Relaxed structures: Ni2AuInBi

Films of Ni2AuInBi with (11-20) faces were cut to different thicknesses. Each has the bulk's composition, and bare surfaces. The in-plane lattice was held at the bulk's, and all atoms relaxed.

The (11-20) surface of Ni2AuInBi (P3m1), 4.4 Å film, relaxed in PBEsol (VASP):
10
Lattice="5.3887 0 0 0 7.5527 0 0 0 15.1804" pbc="T T F"
Bi 3.529 3.824 6.231
Au 0.234 1.17 6.449
Ni 0.78 3.781 6.528
In 1.759 6.335 6.56
Ni 4.476 6.29 6.892
Ni 4.476 2.514 8.288
In 1.759 2.558 8.62
Ni 0.78 0.005 8.653
Au 0.234 4.946 8.731
Bi 3.529 0.047 8.949

The (11-20) surface of Ni2AuInBi (P3m1), 6.5 Å film, relaxed in PBEsol (VASP):
15
Lattice="5.3887 0 0 0 7.5527 0 0 0 17.3607" pbc="T T F"
Bi 3.613 3.721 6.264
In 1.727 6.314 6.426
Ni 0.855 3.791 6.538
Au 0.125 1.258 6.608
Ni 4.5 6.223 6.708
Bi 3.509 0.047 8.68
In 1.771 2.623 8.68
Ni 4.43 2.645 8.68
Au 0.167 4.996 8.68
Ni 0.816 7.496 8.68
Ni 4.5 6.223 10.653
Au 0.125 1.258 10.753
Ni 0.855 3.791 10.822
In 1.727 6.314 10.934
Bi 3.613 3.721 11.097

The (11-20) surface of Ni2AuInBi (P3m1), 8.7 Å film, relaxed in PBEsol (VASP):
20
Lattice="5.3887 0 0 0 7.5527 0 0 0 19.5411" pbc="T T F"
Bi 3.542 3.699 6.268
In 1.737 6.291 6.447
Au 0.135 1.225 6.557
Ni 0.753 3.825 6.616
Ni 4.52 6.146 6.721
In 1.74 2.575 8.648
Ni 4.449 2.619 8.612
Ni 0.91 7.545 8.644
Bi 3.597 0.04 8.677
Au 0.172 5.057 8.8
Au 0.172 1.28 10.741
Ni 0.91 3.769 10.897
Bi 3.597 3.816 10.864
In 1.74 6.352 10.893
Ni 4.449 6.396 10.929
Ni 4.52 2.37 12.82
Ni 0.753 0.049 12.925
Au 0.135 5.001 12.984
In 1.737 2.515 13.094
Bi 3.542 7.475 13.273
